Computed properties of Co6Zn2CdSi3 (Cmmm)

This crystal was built from Co2ZnSi (P4/mmm) by replacing 33.3% of the Zn by Cd in an ordered pattern.

Structure relaxed by r2SCAN in our DFT code. Relaxed separately: the hybrid HSE06 (our DFT code), PBEsol (our DFT code) and the machine-learned potential SevenNet-0.

Computing times, on virtual CPUs of a shared AMD EPYC server
Method | k-points | One run
r2SCAN (our DFT code) | 8×5×8 | 1.7 min on 1 CPU
r2SCAN (VASP) | 8×5×8 | not given
PBEsol (our DFT code) | 8×5×8 | 76 s on 1 CPU
TM (VASP) | 8×5×8 | not given
r2SCAN+rVV10 (our DFT code) | 8×5×8 | 60 s on 1 CPU
HSE12 (our DFT code) | 8×5×8 | 1.8 min on 8 CPUs
HSE06 (our DFT code) | 8×5×8 | 78 s on 8 CPUs
SevenNet-0 | n/a | under 1 s on 1 CPU
One run is the wall time to compute the 12-atom cell from scratch, at fixed geometry with those k-points, plus any analysis of its bands, orbitals and charges, which differs between methods.

The properties listed below are for a state with no moment on Co. HSE06 tends to make a metal's bands too wide and its moments too large, so a GGA is often nearer to measurement. The density of states is a broadened average over interpolated bands, and can be 20% or more from the value at the Fermi level itself.

Property | r2SCAN | HSE06 | PBEsol | SevenNet-0
Formation energy (eV/atom) | −0.188 | −0.045 | −0.371 | −0.295
Volume per atom (Å³) | 11.38 | 11.35 | 11.32 | 12.04
Bulk modulus (GPa) | 193 | 189 | 195 | 193
Density of states within 0.4 eV of E_F (states/eV per atom) | 0.51 | 0.32 | 0.59 | n/a
Shear modulus (GPa) | 99 | 101 | 97 | 54
Debye temperature from elasticity (K) | 509 | 515 | 505 | 386

It has no band gap in r2SCAN, and the states at the Fermi level are mainly Co d. It has none in HSE12 or HSE06 either.

At 0 K, PBEsol finds no imaginary vibration at the zone centre. Its r2SCAN energy of mixing from Co2ZnSi and Co2CdSi in the P4/mmm structure is +20 meV/atom.

{"space_group": "Cmmm (No. 65)", "abc_angstrom": [3.812, 11.445, 6.258], "angles": [90, 90, 90], "sites": [["Si", "2c", 0, 0.5, 0.5], ["Si", "4j", 0, 0.1667, 0.5], ["Co", "4k", 0, 0, 0.2916], ["Co", "8n", 0, 0.3314, 0.2882], ["Cd", "2b", 0, 0.5, 0], ["Zn", "4i", 0, 0.172, 0]]}